Relaxed structures: KBaHgBi

In KBaHgBi, a fraction x of the Bi atoms was replaced by Sb. Every composition used one cell of 16 atoms with 4 of these sites, and the atoms and the lattice relaxed.

K4Ba4Hg4Bi3Sb (P-43m), relaxed in PBEsol:
{"group": "P-43m", "cell": {"a": 8.242}, "sites": [["Ba", "4e", 0.252, 0.252, 0.252], ["Bi", "3d", 0, 0, 0.5], ["Hg", "1a", 0, 0, 0], ["Hg", "3c", 0, 0.5, 0.5], ["K", "4e", 0.2511, 0.2511, 0.7489], ["Sb", "1b", 0.5, 0.5, 0.5]]}

K4Ba4Hg4Bi3Sb (P-43m), relaxed in r2SCAN:
{"group": "P-43m", "cell": {"a": 8.386}, "sites": [["Ba", "4e", 0.2519, 0.2519, 0.2519], ["Bi", "3d", 0, 0, 0.5], ["Hg", "1a", 0, 0, 0], ["Hg", "3c", 0, 0.5, 0.5], ["K", "4e", 0.2509, 0.2509, 0.7491], ["Sb", "1b", 0.5, 0.5, 0.5]]}

K2Ba2Hg2BiSb (P-4m2), relaxed in HSE06:
{"group": "P-4m2", "cell": {"a": 5.935, "c": 8.395}, "sites": [["Ba", "2g", 0, 0.5, 0.7537], ["Bi", "1d", 0, 0, 0.5], ["Hg", "1a", 0, 0, 0], ["Hg", "1c", 0.5, 0.5, 0.5], ["K", "2g", 0, 0.5, 0.2482], ["Sb", "1b", 0.5, 0.5, 0]]}

K2Ba2Hg2BiSb (P-4m2), relaxed in PBEsol:
{"group": "P-4m2", "cell": {"a": 5.811, "c": 8.22}, "sites": [["Ba", "2g", 0, 0.5, 0.7539], ["Bi", "1d", 0, 0, 0.5], ["Hg", "1a", 0, 0, 0], ["Hg", "1c", 0.5, 0.5, 0.5], ["K", "2g", 0, 0.5, 0.2479], ["Sb", "1b", 0.5, 0.5, 0]]}

K2Ba2Hg2BiSb (P-4m2), relaxed in r2SCAN:
{"group": "P-4m2", "cell": {"a": 5.913, "c": 8.364}, "sites": [["Ba", "2g", 0, 0.5, 0.7536], ["Bi", "1d", 0, 0, 0.5], ["Hg", "1a", 0, 0, 0], ["Hg", "1c", 0.5, 0.5, 0.5], ["K", "2g", 0, 0.5, 0.2481], ["Sb", "1b", 0.5, 0.5, 0]]}

K4Ba4Hg4BiSb3 (P-43m), relaxed in PBEsol:
{"group": "P-43m", "cell": {"a": 8.195}, "sites": [["Ba", "4e", 0.2519, 0.2519, 0.7481], ["Bi", "1a", 0, 0, 0], ["Hg", "1b", 0.5, 0.5, 0.5], ["Hg", "3d", 0, 0, 0.5], ["K", "4e", 0.2511, 0.2511, 0.2511], ["Sb", "3c", 0, 0.5, 0.5]]}

K4Ba4Hg4BiSb3 (P-43m), relaxed in r2SCAN:
{"group": "P-43m", "cell": {"a": 8.34}, "sites": [["Ba", "4e", 0.2517, 0.2517, 0.7483], ["Bi", "1a", 0, 0, 0], ["Hg", "1b", 0.5, 0.5, 0.5], ["Hg", "3d", 0, 0, 0.5], ["K", "4e", 0.251, 0.251, 0.251], ["Sb", "3c", 0, 0.5, 0.5]]}

KBaHgSb (F-43m), relaxed in HSE06:
{"group": "F-43m", "cell": {"a": 8.346}, "sites": [["Ba", "4b", 0, 0, 0.5], ["Hg", "4c", 0.25, 0.25, 0.25], ["K", "4a", 0, 0, 0], ["Sb", "4d", 0.25, 0.25, 0.75]]}
